Relaxed structures: Hf3ZrSe8

In Hf3ZrSe8, one Se atom in 16 (site 2 of 4) was replaced by P, S or As. All runs used one cell of 24 atoms, in which the atoms and the lattice relaxed.

Hf3ZrSe8 (P2/m), relaxed in r2SCAN+D3(BJ) (VASP):
{"group": "P2/m", "cell": {"a": 6.193, "b": 3.759, "c": 12.999, "beta": 90.03}, "sites": [["Hf", "1f", 0, 0.5, 0.5], ["Hf", "2m", 0.0003, 0, 0.2507], ["Se", "2m", 0.2504, 0, 0.4172], ["Se", "2m", 0.2529, 0, 0.9148], ["Se", "2n", 0.2502, 0.5, 0.6664], ["Se", "2n", 0.2516, 0.5, 0.1687], ["Zr", "1b", 0, 0.5, 0]]}

Hf3ZrSe8 (P2/m), relaxed in rev-vdW-DF2 (VASP):
{"group": "P2/m", "cell": {"a": 6.163, "b": 3.75, "c": 12.954, "beta": 90.03}, "sites": [["Hf", "1f", 0, 0.5, 0.5], ["Hf", "2m", 0.0001, 0, 0.2505], ["Se", "2m", 0.2561, 0, 0.4172], ["Se", "2m", 0.2584, 0, 0.9152], ["Se", "2n", 0.2561, 0.5, 0.6666], ["Se", "2n", 0.2572, 0.5, 0.1684], ["Zr", "1b", 0, 0.5, 0]]}

P substituting for Se (site 2 of 4) in Hf3ZrSe8 (P2/m), 1 in 16, relaxed in r2SCAN+D3(BJ) (VASP):
24
Lattice="-6.1199 3.7438 -0.0267 6.1199 3.7438 0.0267 -0.0571 -3.7438 -12.9581" pbc="T T T"
Se -1.617 0 -11.855
Se 4.507 0 -11.818
Se 1.511 -1.872 -10.776
Se 1.511 1.872 -10.776
Hf -0.05 0 -9.711
Hf -0.034 3.744 -9.669
Se -1.602 1.87 -8.63
Se 4.518 1.874 -8.604
Se 1.523 0 -7.578
Se 1.502 3.744 -7.533
Hf -0.07 -1.817 -6.439
Hf -0.07 1.817 -6.439
P -1.485 0 -5.393
Se -1.593 3.744 -5.382
Se -4.564 1.852 -4.358
Se 1.556 1.891 -4.331
Hf -0.045 0 -3.33
Hf -0.015 3.744 -3.258
Se -1.569 1.876 -2.182
Se -1.569 5.612 -2.182
Se -4.554 3.744 -1.153
Se 1.571 3.744 -1.111
Zr 0.006 1.859 -0.015
Zr 0.006 5.628 -0.015

P substituting for Se (site 2 of 4) in Hf3ZrSe8 (P2/m), 1 in 16, relaxed in rev-vdW-DF2 (VASP):
24
Lattice="-6.1028 3.7288 -0.0258 6.1028 3.7288 0.0258 -0.0554 -3.7288 -12.9087" pbc="T T T"
Se -1.642 0 -11.814
Se 4.465 0 -11.778
Se 1.542 -1.865 -10.739
Se 1.542 1.865 -10.739
Hf -0.047 0 -9.676
Hf -0.032 3.729 -9.632
Se -1.631 1.863 -8.599
Se 4.472 1.866 -8.573
Se 1.553 0 -7.548
Se 1.534 3.729 -7.499
Hf -0.072 -1.81 -6.414
Hf -0.072 1.81 -6.414
P -1.519 0 -5.371
Se -1.624 3.729 -5.361
Se -4.515 1.844 -4.341
Se 1.588 1.884 -4.315
Hf -0.047 0 -3.314
Hf -0.012 3.729 -3.245
Se -1.598 1.869 -2.169
Se -1.598 5.589 -2.169
Se -4.508 3.729 -1.149
Se 1.6 3.729 -1.103
Zr 0.007 1.851 -0.016
Zr 0.007 5.606 -0.016

S substituting for Se (site 2 of 4) in Hf3ZrSe8 (P2/m), 1 in 16, relaxed in r2SCAN+D3(BJ) (VASP):
24
Lattice="-6.1811 3.7506 0.001 6.1811 3.7506 -0.001 0.002 -3.7506 -12.9714" pbc="T T T"
Se -1.578 0 -11.868
Se 4.603 0 -11.86
Se 1.548 -1.878 -10.784
Se 1.548 1.878 -10.784
Hf -0.009 0 -9.717
Hf -0.004 3.751 -9.709
Se -1.561 1.871 -8.63
Se 4.62 1.879 -8.631
Se 1.555 0 -7.57
Se 1.545 3.751 -7.546
Hf -0.01 -1.858 -6.474
Hf -0.01 1.858 -6.474
S -1.375 0 -5.412
Se -1.56 3.751 -5.413
Se -4.619 1.865 -4.327
Se 1.562 1.886 -4.328
Hf -0.006 0 -3.279
Hf -0.002 3.751 -3.255
Se -1.565 1.868 -2.203
Se -1.565 5.633 -2.203
Se -4.624 3.751 -1.113
Se 1.557 3.751 -1.101
Zr -0.014 1.872 -0.004
Zr -0.014 5.629 -0.004

S substituting for Se (site 2 of 4) in Hf3ZrSe8 (P2/m), 1 in 16, relaxed in rev-vdW-DF2 (VASP):
24
Lattice="-6.1489 3.7415 0.0012 6.1489 3.7415 -0.0012 0.0025 -3.7415 -12.9273" pbc="T T T"
Se -1.603 0 -11.833
Se 4.547 0 -11.825
Se 1.576 -1.874 -10.75
Se 1.576 1.874 -10.75
Hf -0.01 0 -9.686
Hf -0.004 3.742 -9.679
Se -1.59 1.867 -8.604
Se 4.559 1.874 -8.605
Se 1.581 0 -7.545
Se 1.573 3.742 -7.519
Hf -0.014 -1.854 -6.452
Hf -0.014 1.854 -6.452
S -1.399 0 -5.392
Se -1.59 3.742 -5.394
Se -4.559 1.861 -4.311
Se 1.59 1.881 -4.312
Hf -0.007 0 -3.264
Hf 0 3.742 -3.241
Se -1.591 1.864 -2.191
Se -1.591 5.619 -2.191
Se -4.565 3.742 -1.105
Se 1.584 3.742 -1.092
Zr -0.013 1.868 -0.003
Zr -0.013 5.615 -0.003

As substituting for Se (site 2 of 4) in Hf3ZrSe8 (P2/m), 1 in 16, relaxed in r2SCAN+D3(BJ) (VASP):
24
Lattice="-6.1542 3.7377 -0.0061 6.1542 3.7377 0.0061 -0.0132 -3.7377 -12.9815" pbc="T T T"
Se -1.574 0 -11.885
Se 4.584 0 -11.871
Se 1.555 -1.869 -10.787
Se 1.555 1.869 -10.787
Hf -0.018 0 -9.735
Hf -0.008 3.738 -9.71
Se -1.572 1.869 -8.654
Se 4.583 1.869 -8.648
Se 1.545 0 -7.58
Se 1.533 3.738 -7.548
Hf -0.034 -1.838 -6.471
Hf -0.034 1.838 -6.471
As -1.602 0 -5.393
Se -1.579 3.738 -5.391
Se -4.586 1.854 -4.35
Se 1.568 1.884 -4.344
Hf -0.009 0 -3.293
Hf 0.002 3.738 -3.254
Se -1.555 1.874 -2.184
Se -1.555 5.602 -2.184
Se -4.57 3.738 -1.124
Se 1.587 3.738 -1.112
Zr 0.018 1.861 -0.009
Zr 0.018 5.615 -0.009

As substituting for Se (site 2 of 4) in Hf3ZrSe8 (P2/m), 1 in 16, relaxed in rev-vdW-DF2 (VASP):
24
Lattice="-6.1337 3.7231 -0.0081 6.1337 3.7231 0.0081 -0.0173 -3.7231 -12.9286" pbc="T T T"
Se -1.606 0 -11.84
Se 4.531 0 -11.823
Se 1.58 -1.862 -10.749
Se 1.58 1.862 -10.749
Hf -0.02 0 -9.698
Hf -0.011 3.723 -9.67
Se -1.604 1.861 -8.617
Se 4.529 1.862 -8.609
Se 1.576 0 -7.551
Se 1.563 3.723 -7.513
Hf -0.034 -1.83 -6.443
Hf -0.034 1.83 -6.443
As -1.643 0 -5.372
Se -1.611 3.723 -5.368
Se -4.533 1.845 -4.333
Se 1.6 1.878 -4.325
Hf -0.01 0 -3.28
Hf 0.003 3.723 -3.24
Se -1.586 1.866 -2.173
Se -1.586 5.58 -2.173
Se -4.522 3.723 -1.123
Se 1.614 3.723 -1.103
Zr 0.016 1.852 -0.011
Zr 0.016 5.594 -0.011
